Computed properties of CuZn3O4 (Pm)

This crystal was derived from MgZn3O4 (Pm; itself made from ZnO by substitution) by replacing Mg by Cu.

Method
We optimised the atoms and lattice with plane-wave PBE in VASP, keeping the symmetry. For comparison we relaxed it with the machine-learned potential MACE-MPA-0.

Computing times, on virtual CPUs of a shared server
Method | k-points | One run
PBE (VASP) | 7×12×7 | 3.6 min on 4 CPUs
r2SCAN (VASP) | 7×12×7 | 6.5 min on 16 CPUs
MACE-MPA-0 | n/a | under 1 s on 1 CPU
One run is the wall time to compute the 8-atom cell from scratch, at fixed geometry with those k-points, plus any analysis of its bands, orbitals and charges, which differs between methods.

The density of states is a broadened average over interpolated bands, and can be 20% or more from the value at the Fermi level itself.

Properties
Method | Formation energy (eV/atom) | Volume per atom (Å³) | Bulk modulus (GPa) | Density of states at E_F (states/eV per atom)
PBE | −1.143 | 12.29 | n/a | 0.57
MACE-MPA-0 | −1.285 | 12.30 | 125 | n/a

It has no band gap in PBE, and the states at the Fermi level are mainly Cu d and O p.

Stability
At 0 K, MACE-MPA-0 finds no imaginary vibration in a supercell of 32 atoms.

Structure
The crystal is monoclinic (Pm). Its primitive cell in extended XYZ format, in Å:
8
Lattice="5.331 -0.013 0 0 0 -3.2453 -0.0145 5.6812 0" pbc="T T T"
O 0.629 4.753 -1.623
O 3.3 3.779 0
O 0.635 1.913 0
O 3.301 0.946 -1.623
Cu 2.679 4.683 -1.623
Zn -0.002 3.805 0
Zn 2.636 1.872 0
Zn 5.309 0.929 -1.623